VMoNi4 (Pmmm)

VMoNi4 was derived from VNi2 (Immm) by making a 1 + 1 superlattice of V and Mo (100) planes.

Method
The geometry is from r2SCAN (our DFT code, 500 eV cutoff) under symmetry constraints. Values from the hybrid HSE06 (our DFT code) and PBEsol (our DFT code) follow a separate relaxation.

Computing times, on virtual CPUs of a shared AMD EPYC server
Method | k-points | One run
r2SCAN (our DFT code) | 14×10×5 | 67 s on 1 CPU
r2SCAN (VASP) | 14×10×5 | not given
PBEsol (our DFT code) | 14×10×5 | 47 s on 1 CPU
r2SCAN+rVV10 (our DFT code) | 14×10×5 | 2 min on 1 CPU
mBEEF (VASP) | 14×10×5 | not given
HSE12s (our DFT code) | 13×10×5 | 79 s on 6 CPUs
HSE06 (our DFT code) | 13×10×5 | 1.7 min on 6 CPUs
RPA@r2SCAN (VASP) | n/a | not given
One run is the wall time to compute the 6-atom cell from scratch, at fixed geometry with those k-points, plus any analysis of its bands, orbitals and charges, which differs between methods. The RPA's time for a cell covers about twenty starts of its program, on the primitive cell and several k-meshes, which count as one run.

The properties listed below are for a state with no moment on Ni. HSE06 tends to make a metal's bands too wide and its moments too large, so a GGA is often nearer to measurement. The density of states is a broadened average over interpolated bands, and can be 20% or more from the value at the Fermi level itself.

Structure
data_VMoNi4
_symmetry_space_group_name_H-M 'Pmmm'
_symmetry_Int_Tables_number 47
_cell_length_a 2.555
_cell_length_b 3.582
_cell_length_c 7.592
_cell_angle_alpha 90
_cell_angle_beta 90
_cell_angle_gamma 90
loop_
_atom_site_label
_atom_site_fract_x
_atom_site_fract_y
_atom_site_fract_z
Mo1 0 0 0
V1 0.5 0.5 0.5
Ni1 0 0 0.3354
Ni2 0.5 0.5 0.1743

Stability
At 0 K, PBEsol finds no imaginary vibration at the zone centre. The RPA's numerical error is about 5 meV per atom in a crystal with a clear gap and 15 in one without, or at times three times that, so it doesn't resolve smaller differences. Its formation energies count from magnetic elements whose own energies can be 0.1 to 0.2 eV per atom off. In RPA@r2SCAN (VASP), at the r2SCAN geometry, this crystal's formation energy from the elements is −0.134 eV/atom.

Properties
Property | Method and value
Formation energy (eV/atom) | r2SCAN gives −0.131, HSE06 gives −0.035, PBEsol gives −0.185
Volume per atom (Å³) | r2SCAN gives 11.58, HSE06 gives 11.46, PBEsol gives 11.46
Bulk modulus (GPa) | r2SCAN gives 244, HSE06 gives 247, PBEsol gives 248
Density of states within 0.4 eV of E_F (states/eV per atom) | r2SCAN gives 0.76, HSE06 gives 0.52, PBEsol gives 0.79
Shear modulus (GPa) | r2SCAN gives 97, HSE06 gives 96, PBEsol gives 102
Debye temperature from elasticity (K) | r2SCAN gives 482, HSE06 gives 478, PBEsol gives 492

It has no band gap in r2SCAN, and the states at the Fermi level are mainly Ni d and V d. It has none in HSE12s or HSE06 either.